Relaxed structures: ZrTi4N5

In ZrTi4N5, one N atom in 15 (next to 5 Ti and 1 Zr) was replaced by C, O or P. All runs used one cell of 30 atoms, in which the atoms and the lattice relaxed.

C substituting for N (next to 5 Ti and 1 Zr) in ZrTi4N5 (I4/m), 1 in 15, relaxed in PBEsol (VASP):
30
Lattice="0.0034 6.7826 0 6.7888 0.0034 0 -3.3961 -3.393 -6.4577" pbc="T T T"
N 0.7 -2.089 -4.298
Ti 2.728 -1.329 -4.311
N -2.09 -0.691 -4.298
Zr 0.003 -0.001 -4.308
N 2.091 0.697 -4.308
Ti 4.058 1.335 -4.315
N -0.695 2.086 -4.299
Ti 1.339 2.723 -4.31
N 3.391 3.392 -4.301
Ti -1.336 4.059 -4.329
N -0.005 -0.001 -2.157
N 4.096 1.304 -2.159
N 1.306 2.702 -2.16
Zr 3.399 3.392 -2.15
N 5.487 4.09 -2.15
N 2.701 5.478 -2.158
Ti 4.732 -0.667 -2.148
Ti 2.057 0.67 -2.129
Ti -0.664 2.061 -2.147
Ti 0.666 4.725 -2.142
Zr 6.778 0.011 0
C 2.09 0.699 0
Ti 4.062 1.328 0
N 6.096 2.103 0
Ti 1.363 2.701 0
N 3.407 3.398 0
Ti 5.454 4.058 0
N 0.691 4.692 0
Ti 2.715 5.469 0
N 4.695 6.076 0

O substituting for N (next to 5 Ti and 1 Zr) in ZrTi4N5 (I4/m), 1 in 15, relaxed in PBEsol (VASP):
30
Lattice="-0.0131 6.7852 0 6.776 -0.0131 0 -3.3815 -3.3861 -6.4587" pbc="T T T"
N 0.692 -2.087 -4.318
Ti 2.727 -1.363 -4.293
N -2.091 -0.705 -4.319
Zr -0.011 -0.01 -4.303
N 2.087 0.694 -4.319
Ti 4.071 1.346 -4.29
N -0.701 2.092 -4.32
Ti 1.302 2.736 -4.298
N 3.388 3.384 -4.311
Ti -1.336 4.06 -4.196
Ti 2.058 0.66 -2.262
Ti 4.696 -0.663 -2.161
Ti -0.668 2.037 -2.166
Zr 3.37 3.376 -2.155
Ti 0.677 4.745 -2.169
N 0.006 -0.002 -2.147
N 4.074 1.299 -2.141
N 1.291 2.681 -2.139
N 5.469 4.08 -2.14
N 2.68 5.478 -2.139
O 2.092 0.687 0
Ti 4.142 1.39 0
N 6.085 2.064 0
Ti 1.255 2.799 0
N 3.357 3.363 0
Ti 5.436 4.052 0
N 0.697 4.715 0
Ti 2.753 5.356 0
N 4.672 6.098 0
Zr 6.741 6.746 0

P substituting for N (next to 5 Ti and 1 Zr) in ZrTi4N5 (I4/m), 1 in 15, relaxed in PBEsol (VASP):
30
Lattice="-0.0093 6.8543 0 6.8847 -0.0093 0 -3.4377 -3.4225 -6.5178" pbc="T T T"
N 2.11 0.696 -4.394
N 0.732 -2.108 -4.326
Ti 2.784 -1.368 -4.322
N -2.133 -0.682 -4.326
Zr -0.015 -0.024 -4.345
Ti 4.123 1.359 -4.334
N -0.708 2.083 -4.328
Ti 1.322 2.763 -4.332
N 3.413 3.412 -4.334
Ti -1.372 4.079 -4.188
Ti 2.075 0.647 -2.329
Ti 4.769 -0.669 -2.185
N -0.024 -0.011 -2.184
N 4.17 1.315 -2.192
Ti -0.663 2.063 -2.195
N 1.304 2.741 -2.192
Zr 3.423 3.398 -2.172
Ti 0.676 4.791 -2.184
N 2.73 5.506 -2.189
N 5.548 4.118 -2.123
P 2.166 0.736 0
Ti 4.328 1.469 0
N 6.235 2.12 0
Ti 1.227 2.873 0
N 3.468 3.401 0
Ti 5.533 4.092 0
N 0.686 4.793 0
Ti 2.806 5.357 0
N 4.715 6.127 0
Zr 6.765 6.793 0
